Ag3CuS2 (Ibam)

The starting structure is that of LiAg3O2 (Ibam), with Li replaced by Cu and O replaced by S.

Method
PBEsol: plane-wave DFT (VASP), gave the structure
HSE06: hybrid DFT (VASP), at the PBEsol geometry
mBJ: DFT with a model potential (VASP), at the PBEsol geometry

Computing times, on virtual CPUs of a shared server
Method | k-points | One run
PBEsol (VASP) | 6×6×6 | 4 min on 6 CPUs
mBJ (VASP) | 6×6×6 | 20 min on 8 CPUs
HSE06 (VASP) | 3×3×3 | 9.1 min on 16 CPUs
One run is the wall time to compute the 12-atom cell from scratch, at fixed geometry with those k-points, plus any analysis of its bands, orbitals and charges, which differs between methods.

A machine-learned potential finds that this structure, once disturbed, distorts and gains at least 6 meV per atom. The HSE06 k-mesh misses a band edge, which was reached by a step of 0.22 eV along the PBEsol bands. The formation energy's elemental references include the S8 molecule. In PBEsol, the conduction edge lies off the points of symmetry and was only roughly located, which at times puts the electron mass 10% or more off.

Structure
data_Ag3CuS2
_symmetry_space_group_name_H-M 'Ibam'
_symmetry_Int_Tables_number 72
_cell_length_a 7.328
_cell_length_b 10.824
_cell_length_c 6.012
_cell_angle_alpha 90
_cell_angle_beta 90
_cell_angle_gamma 90
loop_
_atom_site_label
_atom_site_fract_x
_atom_site_fract_y
_atom_site_fract_z
S1 0.2055 0.4147 0
Cu1 0 0.5 0.25
Ag1 0.25 0.25 0.25
Ag2 0 0 0

Cu has 4 S at 2.32 Å.

Properties
Property | Method and value
Band gap (eV) | PBEsol gives 0.72, HSE06 gives 1.66, mBJ gives 1.24
Formation energy (eV/atom) | PBEsol gives −0.030
Volume per atom (Å³) | PBEsol gives 19.87
Harmonic-mean electron mass (m_e) | PBEsol gives 0.240
Harmonic-mean hole mass (m_e) | PBEsol gives 1.00

In PBEsol the gap is indirect; the valence edge is mainly Cu d, S p and Ag d; the conduction edge is mainly Ag d, Ag p and S s. The machine-learned potential PET-MAD-S 1.6+D3(BJ) has no result, as it relaxes the parent to another structure.

Experiment
A sample of this composition has been made, with a cell that fits I41/amd (quoted by Pshenay-Severin et al., 2023).